Relaxed structures: SnSi4C5

In SnSi4C5, every Sn atom was replaced by Ge, Zr or Ta. Each began in the structure of SnSi4C5, and the atoms and the lattice relaxed within its symmetry.

ZrSi4C5 (R3m), unstable to distortion according to a learned potential, relaxed in PBE:
{"group": "R3m", "cell": {"a": 3.173, "c": 39.955}, "sites": [["C", "3a", 0, 0, 0.0003], ["C", "3a", 0, 0, 0.126], ["C", "3a", 0, 0, 0.3963], ["C", "3a", 0, 0, 0.6037], ["C", "3a", 0, 0, 0.8747], ["Si", "3a", 0, 0, 0.0482], ["Si", "3a", 0, 0, 0.4446], ["Si", "3a", 0, 0, 0.6516], ["Si", "3a", 0, 0, 0.9218], ["Zr", "3a", 0, 0, 0.1827]]}
